Relaxed structures: In3Sn

Films of In3Sn with (111) faces were cut to different thicknesses. Each has the bulk's composition, and bare surfaces. The in-plane lattice was held at the bulk's, and all atoms relaxed.

In3Sn (Pm-3m), relaxed in r2SCAN+SOC (our DFT code):
{"group": "Pm-3m", "cell": {"a": 4.737}, "sites": [["In", "3c", 0, 0.5, 0.5], ["Sn", "1a", 0, 0, 0]]}

The (111) surface of In3Sn (Pm-3m), 5.4 Å film, relaxed in r2SCAN (our DFT code):
8
Lattice="6.7014 0 0 -3.3507 5.8035 0 0 0 15.7102" pbc="T T F"
Sn 3.351 1.935 6.37
In 0 2.016 6.544
In -1.605 4.796 6.544
In 1.605 4.796 6.544
In 1.746 1.008 9.166
In 4.956 1.008 9.166
In 3.351 3.788 9.166
Sn 0 3.869 9.34

The (111) surface of In3Sn (Pm-3m), 5.4 Å film, relaxed in PBEsol (our DFT code):
8
Lattice="6.6386 0 0 -3.3193 5.7492 0 0 0 15.7102" pbc="T T F"
Sn 3.319 1.916 6.427
In 0 1.973 6.533
In -1.611 4.763 6.533
In 1.611 4.763 6.533
In 1.709 0.987 9.177
In 4.93 0.987 9.177
In 3.319 3.776 9.177
Sn 0 3.833 9.283

The (111) surface of In3Sn (Pm-3m), 5.4 Å film, relaxed in r2SCAN+SOC (our DFT code):
8
Lattice="6.6989 0 0 -3.3495 5.8014 0 0 0 15.7102" pbc="T T F"
Sn 3.349 1.934 6.373
In 0 2.015 6.544
In -1.605 4.794 6.544
In 1.605 4.794 6.544
In 1.745 1.007 9.166
In 4.954 1.007 9.166
In 3.349 3.787 9.166
Sn 0 3.868 9.338

The (111) surface of In3Sn (Pm-3m), 5.4 Å film, relaxed in LDA (SIESTA):
8
Lattice="6.5739 0 0 -3.287 5.6932 0 0 0 15.7102" pbc="T T F"
Sn 3.287 1.898 6.42
In 0 1.954 6.544
In -1.594 4.716 6.544
In 1.594 4.716 6.544
In 1.693 0.977 9.166
In 4.881 0.977 9.166
In 3.287 3.739 9.166
Sn 0 3.795 9.291

The (111) surface of In3Sn (Pm-3m), 8.1 Å film, relaxed in r2SCAN (our DFT code):
12
Lattice="6.7014 0 0 -3.3507 5.8035 0 0 0 18.4204" pbc="T T F"
In 0 1.94 6.423
In -1.67 4.833 6.423
In 1.67 4.833 6.423
Sn 3.351 1.935 6.635
In 1.675 0.967 9.21
In 5.026 0.967 9.21
Sn 0 3.869 9.21
In 3.351 3.869 9.21
Sn 0 0 11.786
In -1.67 2.905 11.997
In 1.67 2.905 11.997
In 0 5.798 11.997

The (111) surface of In3Sn (Pm-3m), 8.1 Å film, relaxed in PBEsol (our DFT code):
12
Lattice="6.6386 0 0 -3.3193 5.7492 0 0 0 18.4204" pbc="T T F"
In 0 1.92 6.455
In -1.657 4.789 6.455
In 1.657 4.789 6.455
Sn 3.319 1.916 6.631
In 1.66 0.958 9.21
In 4.979 0.958 9.21
Sn 0 3.833 9.21
In 3.319 3.833 9.21
Sn 0 0 11.789
In -1.657 2.876 11.965
In 1.657 2.876 11.965
In 0 5.746 11.965

The (111) surface of In3Sn (Pm-3m), 8.1 Å film, relaxed in r2SCAN+SOC (our DFT code):
12
Lattice="6.6989 0 0 -3.3495 5.8014 0 0 0 18.4204" pbc="T T F"
In 0 1.939 6.427
In -1.67 4.832 6.427
In 1.67 4.832 6.427
Sn 3.349 1.934 6.635
In 1.675 0.967 9.21
In 5.024 0.967 9.21
Sn 0 3.868 9.21
In 3.349 3.868 9.21
Sn 0 0 11.786
In -1.67 2.903 11.994
In 1.67 2.903 11.994
In 0 5.796 11.994

The (111) surface of In3Sn (Pm-3m), 8.1 Å film, relaxed in LDA (SIESTA):
12
Lattice="6.5739 0 0 -3.287 5.6932 0 0 0 18.4204" pbc="T T F"
In 0 1.898 6.471
In -1.643 4.744 6.471
In 1.643 4.744 6.471
Sn 3.287 1.898 6.639
In 1.643 0.949 9.21
In 4.93 0.949 9.21
Sn 0 3.795 9.21
In 3.287 3.795 9.21
Sn 0 0 11.781
In 3.287 -0.001 11.949
In -1.643 2.847 11.949
In 1.643 2.847 11.949

The (111) surface of In3Sn (Pm-3m), 10.8 Å film, relaxed in r2SCAN (our DFT code):
16
Lattice="6.7014 0 0 -3.3507 5.8035 0 0 0 21.1307" pbc="T T F"
In 0 1.934 6.568
In -1.676 4.837 6.568
In 1.676 4.837 6.568
Sn 3.351 1.935 6.884
Sn 0 3.869 9.243
In 1.633 0.943 9.3
In 5.068 0.943 9.3
In 3.351 3.918 9.3
In -1.633 2.926 11.831
In 1.633 2.926 11.831
In 0 5.755 11.831
Sn 0 0 11.888
Sn 3.351 1.935 14.247
In 0 1.935 14.562
In -1.675 4.836 14.562
In 1.675 4.836 14.562

The (111) surface of In3Sn (Pm-3m), 10.8 Å film, relaxed in PBEsol (our DFT code):
16
Lattice="6.6386 0 0 -3.3193 5.7492 0 0 0 21.1307" pbc="T T F"
In 0 1.917 6.496
In -1.659 4.791 6.496
In 1.659 4.791 6.496
Sn 3.319 1.916 6.723
In 1.628 0.94 9.247
In 5.011 0.94 9.247
Sn 0 3.833 9.225
In 3.319 3.87 9.247
Sn 0 0 11.905
In -1.628 2.893 11.883
In 1.628 2.893 11.883
In 0 5.712 11.883
Sn 3.319 1.916 14.408
In 0 1.916 14.635
In -1.66 4.791 14.635
In 1.66 4.791 14.635

The (111) surface of In3Sn (Pm-3m), 10.8 Å film, relaxed in r2SCAN+SOC (our DFT code):
16
Lattice="6.6989 0 0 -3.3495 5.8014 0 0 0 21.1307" pbc="T T F"
In 0 1.932 6.572
In -1.676 4.835 6.572
In 1.676 4.835 6.572
Sn 3.349 1.934 6.883
Sn 0 3.868 9.245
In 1.633 0.943 9.301
In 5.066 0.943 9.301
In 3.349 3.916 9.301
In -1.633 2.925 11.83
In 1.633 2.925 11.83
In 0 5.753 11.83
Sn 0 0 11.886
Sn 3.349 1.934 14.247
In 0 1.935 14.558
In -1.674 4.834 14.558
In 1.674 4.834 14.558

The (111) surface of In3Sn (Pm-3m), 10.8 Å film, relaxed in LDA (SIESTA):
16
Lattice="6.5739 0 0 -3.287 5.6932 0 0 0 21.1307" pbc="T T F"
In 0 1.897 6.516
In -1.644 4.745 6.516
In 1.644 4.745 6.516
Sn 3.287 1.898 6.739
Sn 0 3.795 9.235
In 1.612 0.931 9.257
In 4.962 0.931 9.257
In 3.287 3.832 9.257
Sn 0 0 11.895
In -1.612 2.865 11.874
In 1.612 2.865 11.874
In 0 5.657 11.874
Sn 3.287 1.898 14.392
In 0 1.898 14.614
In -1.643 4.744 14.614
In 1.643 4.744 14.614

The (111) surface of In3Sn (Pm-3m), 13.6 Å film, relaxed in r2SCAN (our DFT code):
20
Lattice="6.7014 0 0 -3.3507 5.8035 0 0 0 23.8409" pbc="T T F"
In 0 1.946 6.422
In -1.666 4.831 6.422
In 1.666 4.831 6.422
Sn 3.351 1.935 6.514
In 1.673 0.966 9.154
In 5.028 0.966 9.154
Sn 0 3.869 9.222
In 3.351 3.872 9.154
Sn 0 0 11.92
In 3.351 0 11.92
In -1.675 2.902 11.92
In 1.675 2.902 11.92
Sn 3.351 1.935 14.618
In 0 1.932 14.686
In -1.678 4.838 14.686
In 1.678 4.838 14.686
Sn 0 3.869 17.327
In 1.685 0.973 17.419
In 5.016 0.973 17.419
In 3.351 3.858 17.419

The (111) surface of In3Sn (Pm-3m), 13.6 Å film, relaxed in PBEsol (our DFT code):
20
Lattice="6.6386 0 0 -3.3193 5.7492 0 0 0 23.8409" pbc="T T F"
In 0 1.921 6.482
Sn 3.319 1.916 6.534
In -1.655 4.788 6.482
In 1.655 4.788 6.482
In 1.662 0.959 9.186
In 4.977 0.959 9.186
Sn 0 3.833 9.24
In 3.319 3.831 9.186
Sn 0 0 11.92
In 3.319 0 11.92
In -1.66 2.875 11.92
In 1.66 2.875 11.92
Sn 3.319 1.916 14.601
In 0 1.919 14.655
In -1.658 4.79 14.655
In 1.658 4.79 14.655
Sn 0 3.833 17.307
In 1.664 0.961 17.359
In 4.975 0.961 17.359
In 3.319 3.828 17.359

The (111) surface of In3Sn (Pm-3m), 13.6 Å film, relaxed in r2SCAN+SOC (our DFT code):
20
Lattice="6.6989 0 0 -3.3495 5.8014 0 0 0 23.8409" pbc="T T F"
In 0 1.949 6.402
In -1.661 4.827 6.402
In 1.661 4.827 6.402
Sn 3.349 1.934 6.482
In 1.674 0.967 9.134
In 5.025 0.967 9.134
In 3.349 3.868 9.134
Sn 0 3.868 9.192
Sn 0 0 11.92
In 3.349 0 11.92
In -1.675 2.901 11.92
In 1.675 2.901 11.92
Sn 3.349 1.934 14.648
In 0 1.933 14.707
In -1.675 4.835 14.707
In 1.675 4.835 14.707
In 1.688 0.975 17.439
In 5.011 0.975 17.439
Sn 0 3.868 17.359
In 3.349 3.852 17.439

The (111) surface of In3Sn (Pm-3m), 13.6 Å film, relaxed in LDA (SIESTA):
20
Lattice="6.5739 0 0 -3.287 5.6932 0 0 0 23.8409" pbc="T T F"
In 0 1.905 6.497
Sn 3.287 1.898 6.513
In -1.637 4.741 6.497
In 1.637 4.741 6.497
In 1.649 0.952 9.18
In 4.925 0.952 9.18
Sn 0 3.795 9.241
In 3.287 3.789 9.18
Sn 0 0 11.92
In 3.287 0 11.92
In -1.643 2.847 11.92
In 1.643 2.847 11.92
Sn 3.287 1.898 14.599
In 0 1.904 14.661
In -1.638 4.741 14.661
In 1.638 4.741 14.661
In 1.65 0.953 17.344
In 4.924 0.953 17.344
Sn 0 3.795 17.327
In 3.287 3.788 17.344
